Orthorhombic Pb2SiGe7 from first principles

Pb2SiGe7 was derived from SnSi4 (Imm2; itself made from Si by substitution) by replacing Sn by Pb, then replacing 87.5% of the Si by Ge in an ordered pattern.

How was it computed?
Structure relaxed by r2SCAN in the program VASP. Relaxed separately: the machine-learned potential PET-OMAD-S.

Computing times, on virtual CPUs of a shared Intel Xeon server
Method | k-points | One run
r2SCAN (VASP) | 8×8×8 | not given
r2SCAN (GPAW) | 8×8×8 | 27 min on 8 CPUs
PET-OMAD-S | n/a | under 1 s on 1 CPU
One run is the wall time to compute the 10-atom cell from scratch, at fixed geometry with those k-points, plus any analysis of its bands, orbitals and charges, which differs between methods.

The density of states is a broadened average over interpolated bands, and can be 20% or more from the value at the Fermi level itself.

Where are the atoms?
The crystal is orthorhombic, Imm2 (No. 44), with a = 4.150 Å, b = 20.991 Å, c = 5.909 Å. Its sites are Ge 4d (0, 0.1905, 0.534), 4d (0, 0.0904, 0.748), 4d (0, 0.4111, 0.485), 2a (0, 0, 0.474); Si 2b (1/2, 0, 0.245); Pb 4d (0, 0.3045, 0.749).

What does the calculation predict?
Method | Formation energy (eV/atom) | Volume per atom (Å³) | Bulk modulus (GPa) | Density of states within 0.4 eV of E_F (states/eV per atom)
r2SCAN | 0.142 | 25.74 | n/a | 0.09
PET-OMAD-S | 0.150 | 25.63 | 53 | n/a

It has no band gap in r2SCAN, and the states at the Fermi level are mainly Ge p and Ge s.

What is known of its stability?
At 0 K, PET-OMAD-S finds no imaginary vibration in a supercell of 80 atoms. In r2SCAN it is unstable against its elements.